Relaxed structures: Ca4Bi2O

Shear strain was applied to Ca4Bi2O between [100] and [001]. The strain is the decrease of the right angle between them, in hundredths of a radian. Only the atoms relaxed in the strained cells.

Ca4Bi2O (I4/mmm), relaxed in PBEsol+D3(BJ) (VASP):
{"group": "I4/mmm", "cell": {"a": 4.631, "c": 16.081}, "sites": [["Bi", "4e", 0, 0, 0.3582], ["Ca", "4c", 0, 0.5, 0], ["Ca", "4e", 0, 0, 0.1626], ["O", "2a", 0, 0, 0]]}

Ca4Bi2O (I4/mmm), relaxed in LDA (SIESTA):
{"group": "I4/mmm", "cell": {"a": 4.648, "c": 16.077}, "sites": [["Bi", "4e", 0, 0, 0.3584], ["Ca", "4c", 0, 0.5, 0], ["Ca", "4e", 0, 0, 0.161], ["O", "2a", 0, 0, 0]]}

Ca4Bi2O (I4/mmm), +1.5% shear strain between [100] and [001], relaxed in r2SCAN (our DFT code):
{"group": "C2/m", "cell": {"a": 17.108, "b": 4.736, "c": 4.736, "beta": 105.21}, "sites": [["Bi", "4i", 0.1405, 0.5, 0.6359], ["Ca", "2b", 0, 0.5, 0], ["Ca", "2c", 0, 0, 0.5], ["Ca", "4i", 0.1631, 0, 0.1584], ["O", "2a", 0, 0, 0]]}

Ca4Bi2O (I4/mmm), +1.5% shear strain between [100] and [001], relaxed in PBEsol (our DFT code):
{"group": "C2/m", "cell": {"a": 16.948, "b": 4.695, "c": 4.695, "beta": 105.22}, "sites": [["Bi", "4i", 0.141, 0.5, 0.6359], ["Ca", "2b", 0, 0.5, 0], ["Ca", "2c", 0, 0, 0.5], ["Ca", "4i", 0.1626, 0, 0.1573], ["O", "2a", 0, 0, 0]]}

Ca4Bi2O (I4/mmm), +1.5% shear strain between [100] and [001], relaxed in r2SCAN+D3(BJ)-ATM (our DFT code):
{"group": "C2/m", "cell": {"a": 17.01, "b": 4.713, "c": 4.713, "beta": 105.22}, "sites": [["Bi", "4i", 0.1407, 0.5, 0.636], ["Ca", "2b", 0, 0.5, 0], ["Ca", "2c", 0, 0, 0.5], ["Ca", "4i", 0.1632, 0, 0.1583], ["O", "2a", 0, 0, 0]]}

Ca4Bi2O (I4/mmm), +1.5% shear strain between [100] and [001], relaxed in HSE06 (our DFT code):
{"group": "C2/m", "cell": {"a": 17.147, "b": 4.738, "c": 4.738, "beta": 105.18}, "sites": [["Bi", "4i", 0.1405, 0.5, 0.6358], ["Ca", "2b", 0, 0.5, 0], ["Ca", "2c", 0, 0, 0.5], ["Ca", "4i", 0.1633, 0, 0.1584], ["O", "2a", 0, 0, 0]]}

Ca4Bi2O (I4/mmm), +1.5% shear strain between [100] and [001], relaxed in LDA (SIESTA):
{"group": "C2/m", "cell": {"a": 16.665, "b": 4.648, "c": 4.648, "beta": 105.34}, "sites": [["Bi", "4i", 0.1416, 0.5, 0.6363], ["Ca", "2b", 0, 0.5, 0], ["Ca", "2c", 0, 0, 0.5], ["Ca", "4i", 0.1609, 0, 0.1553], ["O", "2a", 0, 0, 0]]}

Ca4Bi2O (I4/mmm), +3% shear strain between [100] and [001], relaxed in r2SCAN (our DFT code):
{"group": "C2/m", "cell": {"a": 17.041, "b": 4.736, "c": 4.736, "beta": 104.41}, "sites": [["Bi", "4i", 0.1405, 0.5, 0.6313], ["Ca", "2b", 0, 0.5, 0], ["Ca", "2c", 0, 0, 0.5], ["Ca", "4i", 0.1631, 0, 0.1535], ["O", "2a", 0, 0, 0]]}

Ca4Bi2O (I4/mmm), +3% shear strain between [100] and [001], relaxed in PBEsol (our DFT code):
{"group": "C2/m", "cell": {"a": 16.881, "b": 4.695, "c": 4.696, "beta": 104.42}, "sites": [["Bi", "4i", 0.1411, 0.5, 0.6308], ["Ca", "2b", 0, 0.5, 0], ["Ca", "2c", 0, 0, 0.5], ["Ca", "4i", 0.1626, 0, 0.1519], ["O", "2a", 0, 0, 0]]}

Ca4Bi2O (I4/mmm), +3% shear strain between [100] and [001], relaxed in r2SCAN+D3(BJ)-ATM (our DFT code):
{"group": "C2/m", "cell": {"a": 16.943, "b": 4.713, "c": 4.713, "beta": 104.43}, "sites": [["Bi", "4i", 0.1408, 0.5, 0.6313], ["Ca", "2b", 0, 0.5, 0], ["Ca", "2c", 0, 0, 0.5], ["Ca", "4i", 0.1632, 0, 0.1533], ["O", "2a", 0, 0, 0]]}

Ca4Bi2O (I4/mmm), +3% shear strain between [100] and [001], relaxed in HSE06 (our DFT code):
{"group": "C2/m", "cell": {"a": 17.08, "b": 4.738, "c": 4.739, "beta": 104.38}, "sites": [["Bi", "4i", 0.1406, 0.5, 0.6312], ["Ca", "2b", 0, 0.5, 0], ["Ca", "2c", 0, 0, 0.5], ["Ca", "4i", 0.1633, 0, 0.1534], ["O", "2a", 0, 0, 0]]}

Ca4Bi2O (I4/mmm), +3% shear strain between [100] and [001], relaxed in LDA (SIESTA):
{"group": "C2/m", "cell": {"a": 16.599, "b": 4.648, "c": 4.649, "beta": 104.54}, "sites": [["Bi", "4i", 0.1417, 0.5, 0.6311], ["Ca", "2b", 0, 0.5, 0], ["Ca", "2c", 0, 0, 0.5], ["Ca", "4i", 0.1609, 0, 0.1497], ["O", "2a", 0, 0, 0]]}

Ca4Bi2O (I4/mmm), +4.5% shear strain between [100] and [001], relaxed in r2SCAN (our DFT code):
{"group": "C2/m", "cell": {"a": 16.974, "b": 4.736, "c": 4.737, "beta": 103.61}, "sites": [["Bi", "4i", 0.1407, 0.5, 0.6268], ["Ca", "2b", 0, 0.5, 0], ["Ca", "2c", 0, 0, 0.5], ["Ca", "4i", 0.1631, 0, 0.1486], ["O", "2a", 0, 0, 0]]}

Ca4Bi2O (I4/mmm), +4.5% shear strain between [100] and [001], relaxed in PBEsol (our DFT code):
{"group": "C2/m", "cell": {"a": 16.815, "b": 4.695, "c": 4.696, "beta": 103.62}, "sites": [["Bi", "4i", 0.1412, 0.5, 0.6258], ["Ca", "2b", 0, 0.5, 0], ["Ca", "2c", 0, 0, 0.5], ["Ca", "4i", 0.1625, 0, 0.1465], ["O", "2a", 0, 0, 0]]}

Ca4Bi2O (I4/mmm), +4.5% shear strain between [100] and [001], relaxed in PBEsol+D3(BJ) (VASP):
{"group": "C2/m", "cell": {"a": 16.537, "b": 4.631, "c": 4.633, "beta": 103.67}, "sites": [["Bi", "4i", 0.1421, 0.5, 0.6252], ["Ca", "2b", 0, 0.5, 0], ["Ca", "2c", 0, 0, 0.5], ["Ca", "4i", 0.1626, 0, 0.1451], ["O", "2a", 0, 0, 0]]}

Ca4Bi2O (I4/mmm), +4.5% shear strain between [100] and [001], relaxed in r2SCAN+D3(BJ)-ATM (our DFT code):
{"group": "C2/m", "cell": {"a": 16.877, "b": 4.713, "c": 4.714, "beta": 103.62}, "sites": [["Bi", "4i", 0.1409, 0.5, 0.6267], ["Ca", "2b", 0, 0.5, 0], ["Ca", "2c", 0, 0, 0.5], ["Ca", "4i", 0.1632, 0, 0.1483], ["O", "2a", 0, 0, 0]]}

Ca4Bi2O (I4/mmm), +4.5% shear strain between [100] and [001], relaxed in HSE06 (our DFT code):
{"group": "C2/m", "cell": {"a": 17.013, "b": 4.738, "c": 4.739, "beta": 103.58}, "sites": [["Bi", "4i", 0.1407, 0.5, 0.6265], ["Ca", "2b", 0, 0.5, 0], ["Ca", "2c", 0, 0, 0.5], ["Ca", "4i", 0.1632, 0, 0.1483], ["O", "2a", 0, 0, 0]]}

Ca4Bi2O (I4/mmm), +4.5% shear strain between [100] and [001], relaxed in LDA (SIESTA):
{"group": "C2/m", "cell": {"a": 16.533, "b": 4.648, "c": 4.649, "beta": 103.74}, "sites": [["Bi", "4i", 0.1418, 0.5, 0.6259], ["Ca", "2b", 0, 0.5, 0], ["Ca", "2c", 0, 0, 0.5], ["Ca", "4i", 0.1609, 0, 0.144], ["O", "2a", 0, 0, 0]]}
